Orthorhombic FeIr2NbO8 from first principles

FeIr2NbO8 was built from RuIr2NbO8 (Imm2; itself made from IrO2 by substitution) by replacing Ru by Fe.

PBEsol: plane-wave DFT (VASP), gave the structure
MACE-MPA-0: machine-learned potential, relaxed for itself
LAK: meta-GGA DFT (VASP), at the PBEsol geometry

Computing times, on virtual CPUs of a shared server
Method | k-points | One run
PBEsol (VASP) | 7×7×7 | 2.5 min on 6 CPUs
LAK (VASP) | 7×7×7 | 2.9 min on 12 CPUs
MACE-MPA-0 | n/a | under 1 s on 1 CPU
One run is the wall time to compute the 12-atom cell from scratch, at fixed geometry with those k-points, plus any analysis of its bands, orbitals and charges, which differs between methods.

A machine-learned potential finds that this structure, once disturbed, distorts and gains at least 7 meV per atom. The density of states is a broadened average over interpolated bands, and can be 20% or more from the value at the Fermi level itself. PBEsol often misses the gap of magnetic compounds like this one. The spins were started parallel, and another order may lie lower.

The crystal is orthorhombic (Imm2). Its primitive cell in extended XYZ format, in Å:
12
Lattice="3.1804 -3.2616 -3.0019 -3.1804 3.2616 -3.0019 3.1804 3.2616 3.0019" pbc="T T T"
O 3.18 1.408 -2.969
O 1.968 3.262 1.584
O 3.18 -1.408 -2.969
O 1.213 0 -1.418
O 3.18 1.268 -0.023
O 1.96 3.262 -1.535
O 0 1.994 -3.025
O 1.22 0 -4.537
Nb 3.18 0 -1.66
Fe 0 0 -5.995
Ir 0 3.262 -1.479
Ir 0 0 -2.991

Formation energy (eV/atom): PBEsol gives −1.488
Spin moment per atom (μB): PBEsol gives 0.06, LAK gives 0.01
Volume per atom (Å³): PBEsol gives 10.38, MACE-MPA-0 gives 11.35
Bulk modulus (GPa): MACE-MPA-0 gives 221
Density of states within 0.4 eV of E_F (states/eV per atom): PBEsol gives 0.44, LAK gives 0.26

It has no band gap in PBEsol, and the states at the Fermi level are mainly Ir d, Fe d and O p.

At 0 K, MACE-MPA-0 finds no imaginary vibration at the zone centre.